Relaxed structures: SiS2

Sheets with different numbers of (100) layers were taken from layered SiS2, stacked as in the bulk. Each sheet stands free in vacuum, and its atoms and in-plane lattice relaxed.

SiS2 (P21/c), relaxed in PBE+D3(BJ):
{"group": "P2_1/c", "cell": {"a": 6.162, "b": 7.711, "c": 5.825, "beta": 104.04}, "sites": [["S", "4e", 0.2302, 0.6096, 0.5104], ["S", "4e", 0.2567, 0.1367, 0.4976], ["Si", "4e", 0.1247, 0.1352, 0.1215]]}

A sheet of SiS2 (P21/c), 1 layer, relaxed in PBE+D3(BJ):
12
Lattice="5.8765 0 0 0 7.6013 0 0 0 16.0676" pbc="T T F"
S 0.457 4.841 6.435
S 3.396 6.562 6.435
S 0.318 0.868 6.68
S 3.256 2.933 6.68
Si 2.441 4.834 7.257
Si 5.379 6.568 7.257
Si 0.497 1.033 8.81
Si 3.436 2.767 8.81
S 2.62 4.668 9.387
S 5.558 6.734 9.387
S 2.481 1.04 9.633
S 5.419 2.761 9.633

A sheet of SiS2 (P21/c), 2 layers, relaxed in PBE+D3(BJ):
24
Lattice="5.8531 0 0 0 7.6458 0 0 0 22.0449" pbc="T T F"
S 0.48 4.869 6.424
S 3.406 6.599 6.424
S 0.352 0.858 6.636
S 3.279 2.965 6.636
Si 2.466 4.86 7.237
Si 5.393 6.609 7.237
Si 0.558 1.037 8.762
Si 3.484 2.786 8.762
S 2.671 4.68 9.364
S 5.598 6.788 9.364
S 2.547 1.043 9.566
S 5.474 2.78 9.566
S 4.728 4.865 12.479
S 1.802 6.603 12.479
S 4.604 0.857 12.681
S 1.678 2.966 12.681
Si 0.865 4.86 13.283
Si 3.791 6.609 13.283
Si 4.809 1.037 14.808
Si 1.883 2.786 14.808
S 1.07 4.681 15.409
S 3.997 6.787 15.409
S 0.943 1.047 15.621
S 3.869 2.776 15.621
